Relaxed structures: TeO2

Films of TeO2 with (001) faces were cut to different thicknesses. Each has the bulk's composition, and bare surfaces. The in-plane lattice was held at the bulk's, and all atoms relaxed.

The (001) surface of TeO2 (P43212), 5.6 Å film, relaxed in PBEsol (GPAW):
9
Lattice="4.8126 0 0 0 4.8126 0 0 0 17.5641" pbc="T T F"
O 1.188 0.952 6.747
Te 2.07 2.504 7.153
O 4.033 3.614 7.379
O 3.051 1.357 8.6
Te 4.688 4.688 8.782
O 1.357 3.051 8.964
O 3.614 4.033 10.185
Te 2.504 2.07 10.411
O 0.952 1.188 10.817

The (001) surface of TeO2 (P43212), 7.4 Å film, relaxed in PBEsol (GPAW):
12
Lattice="4.8126 0 0 0 4.8126 0 0 0 19.4259" pbc="T T F"
O 0.949 0.949 6.828
O 3.863 3.863 6.828
Te 2.406 2.406 6.878
Te 0 0 8.156
O 3.349 1.463 8.208
O 1.463 3.349 8.208
O 0.943 0.943 11.218
O 3.869 3.87 11.218
Te 2.406 2.406 11.27
Te 0 0 12.548
O 3.356 1.457 12.598
O 1.457 3.356 12.598

The (001) surface of TeO2 (P43212), 9.3 Å film, relaxed in PBEsol (GPAW):
15
Lattice="4.8126 0 0 0 4.8126 0 0 0 21.2876" pbc="T T F"
O 1.225 0.503 6.983
Te 2.59 2.055 6.953
O 3.997 3.567 6.961
O 3.636 1.203 8.247
O 1.606 2.872 8.339
Te 0.137 4.507 8.323
O 2.216 4.57 10.473
Te 2.069 2.743 10.644
O 0.242 2.596 10.815
O 1.94 3.207 12.949
O 3.61 1.177 13.041
Te 0.306 4.675 12.964
O 1.245 0.815 14.326
Te 2.758 2.223 14.334
O 4.31 3.588 14.305
